Relaxed structures: Ta8Cr

One point defect at a time was put into Ta8Cr: Ta vacancy (14-fold site); Ta vacancy (8-fold site). The perfect cell has 27 atoms. Its lattice was held, and the atoms relaxed.

Ta8Cr (I4/mmm), relaxed in r2SCAN+rVV10+SOC:
{"group": "I4/mmm", "cell": {"a": 9.773, "c": 3.238}, "sites": [["Cr", "2a", 0, 0, 0], ["Ta", "8h", 0.159, 0.159, 0.5], ["Ta", "8i", 0, 0.3331, 0]]}

A neutral Ta vacancy (14-fold site) in Ta8Cr (I4/mmm), 27-atom cell, relaxed in r2SCAN:
{"group": "Fmm2", "cell": {"a": 9.751, "b": 13.86, "c": 13.86}, "sites": [["Cr", "4a", 0, 0, 0.3312], ["Cr", "8d", 0.1717, 0, 0.8308], ["Ta", "4a", 0, 0, 0.6769], ["Ta", "8c", 0, 0.1583, 0.83], ["Ta", "8c", 0, 0.1712, 0.1735], ["Ta", "8c", 0, 0.1713, 0.4996], ["Ta", "8d", 0.1585, 0, 0.4913], ["Ta", "8d", 0.1587, 0, 0.1689], ["Ta", "16e", 0.1575, 0.1568, 0.0018], ["Ta", "16e", 0.17, 0.1581, 0.3356], ["Ta", "16e", 0.1706, 0.1645, 0.6653]]}

A neutral Ta vacancy (14-fold site) in Ta8Cr (I4/mmm), 27-atom cell, relaxed in PBEsol:
{"group": "Fmm2", "cell": {"a": 9.693, "b": 13.755, "c": 13.755}, "sites": [["Cr", "4a", 0, 0, 0.3317], ["Cr", "8d", 0.1729, 0, 0.8303], ["Ta", "4a", 0, 0, 0.676], ["Ta", "8c", 0, 0.1581, 0.8305], ["Ta", "8c", 0, 0.17, 0.1731], ["Ta", "8c", 0, 0.1708, 0.4995], ["Ta", "8d", 0.1589, 0, 0.492], ["Ta", "8d", 0.1602, 0, 0.1691], ["Ta", "16e", 0.1584, 0.1571, 0.0014], ["Ta", "16e", 0.1694, 0.1591, 0.3355], ["Ta", "16e", 0.1699, 0.1648, 0.6657]]}

A neutral Ta vacancy (8-fold site) in Ta8Cr (I4/mmm), 27-atom cell, relaxed in r2SCAN:
{"group": "Imm2", "cell": {"a": 9.751, "b": 9.801, "c": 9.801}, "sites": [["Cr", "2b", 0, 0.5, 0.6698], ["Cr", "4c", 0.1692, 0, 0.1649], ["Ta", "2b", 0, 0.5, 0.9898], ["Ta", "4c", 0.1599, 0, 0.8344], ["Ta", "4c", 0.1721, 0, 0.5032], ["Ta", "4d", 0, 0.1507, 0.3262], ["Ta", "4d", 0, 0.163, 0.0103], ["Ta", "4d", 0, 0.1701, 0.6623], ["Ta", "8e", 0.1591, 0.3394, 0.1746], ["Ta", "8e", 0.1601, 0.3468, 0.5017], ["Ta", "8e", 0.1703, 0.3374, 0.8246]]}

A neutral Ta vacancy (8-fold site) in Ta8Cr (I4/mmm), 27-atom cell, relaxed in PBEsol:
{"group": "Imm2", "cell": {"a": 9.693, "b": 9.726, "c": 9.726}, "sites": [["Cr", "2b", 0, 0.5, 0.6706], ["Cr", "4c", 0.1693, 0, 0.165], ["Ta", "2b", 0, 0.5, 0.9906], ["Ta", "4c", 0.1608, 0, 0.8351], ["Ta", "4c", 0.1713, 0, 0.5025], ["Ta", "4d", 0, 0.1518, 0.3264], ["Ta", "4d", 0, 0.1633, 0.0097], ["Ta", "4d", 0, 0.1703, 0.6631], ["Ta", "8e", 0.1597, 0.3466, 0.5014], ["Ta", "8e", 0.1605, 0.3382, 0.1733], ["Ta", "8e", 0.1702, 0.337, 0.8257]]}

A neutral Ta vacancy (8-fold site) in Ta8Cr (I4/mmm), 27-atom cell, relaxed in r2SCAN+rVV10+SOC:
{"group": "Imm2", "cell": {"a": 9.713, "b": 9.773, "c": 9.773}, "sites": [["Cr", "2b", 0, 0.5, 0.6695], ["Cr", "4c", 0.1691, 0, 0.1647], ["Ta", "2b", 0, 0.5, 0.9901], ["Ta", "4c", 0.1599, 0, 0.8344], ["Ta", "4c", 0.1722, 0, 0.5032], ["Ta", "4d", 0, 0.1508, 0.3264], ["Ta", "4d", 0, 0.1631, 0.0103], ["Ta", "4d", 0, 0.1699, 0.6623], ["Ta", "8e", 0.1587, 0.3399, 0.1752], ["Ta", "8e", 0.1601, 0.3466, 0.5014], ["Ta", "8e", 0.1703, 0.3375, 0.8244]]}
